Relaxed structures: Co2ZrSi2

Films of Co2ZrSi2 with (100) faces were cut to different thicknesses. Each has the bulk's composition, and bare surfaces. Indices refer to the conventional cell of the ordered crystal (I4/mmm). The in-plane lattice was held at the bulk's, and all atoms relaxed.

Co2ZrSi2 (I4/mmm), relaxed in PBE (SIESTA):
{"group": "I4/mmm", "cell": {"a": 3.759, "c": 9.667}, "sites": [["Co", "4d", 0, 0.5, 0.25], ["Si", "4e", 0, 0, 0.3783], ["Zr", "2a", 0, 0, 0]]}

The (100) surface of Co2ZrSi2 (I4/mmm), 3.7 Å film, relaxed in PBE (SIESTA):
10
Lattice="9.6673 0 0 0 3.7595 0 0 0 14.8525" pbc="T T F"
Si 1.346 1.88 6.17
Si 8.321 1.88 6.17
Co 2.491 0 6.584
Co 7.176 0 6.584
Zr 4.834 1.88 7.196
Zr 0 0 7.657
Co 2.342 1.88 8.269
Co 7.325 1.88 8.269
Si 3.487 0 8.682
Si 6.18 0 8.682

The (100) surface of Co2ZrSi2 (I4/mmm), 5.6 Å film, relaxed in PBEsol (GPAW):
15
Lattice="9.6052 0 0 0 3.7088 0 0 0 16.7051" pbc="T T F"
Si 1.218 1.854 6.361
Si 8.387 1.854 6.361
Co 2.399 0 6.547
Co 7.206 0 6.547
Zr 4.803 1.854 6.722
Zr 0 0 8.353
Si 3.604 0 8.353
Si 6.001 0 8.353
Co 2.313 1.854 8.353
Co 7.292 1.854 8.353
Zr 4.803 1.854 9.983
Co 2.399 0 10.158
Co 7.206 0 10.158
Si 1.218 1.854 10.344
Si 8.387 1.854 10.344

The (100) surface of Co2ZrSi2 (I4/mmm), 5.6 Å film, relaxed in PBE (SIESTA):
15
Lattice="9.6673 0 0 0 3.7595 0 0 0 16.7051" pbc="T T F"
Si 1.225 1.88 6.309
Si 8.443 1.88 6.309
Co 2.417 0 6.524
Co 7.25 0 6.524
Zr 4.834 1.88 6.704
Zr 0 0 8.353
Si 3.625 0 8.353
Si 6.042 0 8.353
Co 2.316 1.88 8.353
Co 7.351 1.88 8.353
Zr 4.834 1.88 10.001
Co 2.417 0 10.181
Co 7.25 0 10.181
Si 1.225 1.88 10.396
Si 8.443 1.88 10.396

The (100) surface of Co2ZrSi2 (I4/mmm), 7.4 Å film, relaxed in PBE (SIESTA):
20
Lattice="9.6673 0 0 0 3.7595 0 0 0 18.5576" pbc="T T F"
Si 1.247 1.88 6.289
Si 8.42 1.88 6.289
Co 2.445 0 6.518
Co 7.223 0 6.518
Zr 4.834 1.88 6.714
Zr 0 0 8.22
Co 2.402 1.88 8.315
Co 7.265 1.88 8.315
Si 3.654 0 8.389
Si 6.014 0 8.389
Co 2.431 0 10.243
Co 7.236 0 10.243
Si 1.18 1.88 10.169
Si 8.487 1.88 10.169
Zr 4.834 1.88 10.338
Zr 0 0 11.843
Co 2.389 1.88 12.04
Co 7.278 1.88 12.04
Si 3.586 0 12.269
Si 6.081 0 12.269

The (100) surface of Co2ZrSi2 (I4/mmm), 9.3 Å film, relaxed in PBEsol (GPAW):
25
Lattice="9.6052 0 0 0 3.7088 0 0 0 20.4102" pbc="T T F"
Si 1.221 1.854 6.343
Si 8.385 1.854 6.343
Co 2.42 0 6.551
Co 7.185 0 6.551
Zr 4.803 1.854 6.731
Zr 0 0 8.27
Co 2.369 1.854 8.33
Co 7.236 1.854 8.33
Si 3.617 0 8.385
Si 5.988 0 8.385
Co 2.372 0 10.205
Co 7.233 0 10.205
Si 1.157 1.854 10.205
Zr 4.803 1.854 10.205
Si 8.448 1.854 10.205
Si 3.617 0 12.025
Si 5.988 0 12.025
Zr 0 0 12.14
Co 2.369 1.854 12.08
Co 7.236 1.854 12.08
Zr 4.803 1.854 13.679
Co 2.42 0 13.859
Co 7.185 0 13.859
Si 1.221 1.854 14.067
Si 8.385 1.854 14.067

The (100) surface of Co2ZrSi2 (I4/mmm), 9.3 Å film, relaxed in PBE (SIESTA):
25
Lattice="9.6673 0 0 0 3.7595 0 0 0 20.4102" pbc="T T F"
Si 1.23 1.88 6.274
Si 8.437 1.88 6.274
Co 2.434 0 6.503
Co 7.233 0 6.503
Zr 4.834 1.88 6.691
Zr 0 0 8.245
Co 2.378 1.88 8.305
Co 7.289 1.88 8.305
Si 3.641 0 8.359
Si 6.027 0 8.359
Co 2.388 0 10.205
Co 7.28 0 10.205
Si 1.164 1.88 10.205
Zr 4.834 1.88 10.205
Si 8.503 1.88 10.205
Si 3.641 0 12.051
Si 6.027 0 12.051
Co 2.378 1.88 12.105
Co 7.289 1.88 12.105
Zr 0 0 12.165
Zr 4.834 1.88 13.719
Co 2.434 0 13.907
Co 7.233 0 13.907
Si 1.23 1.88 14.136
Si 8.437 1.88 14.136
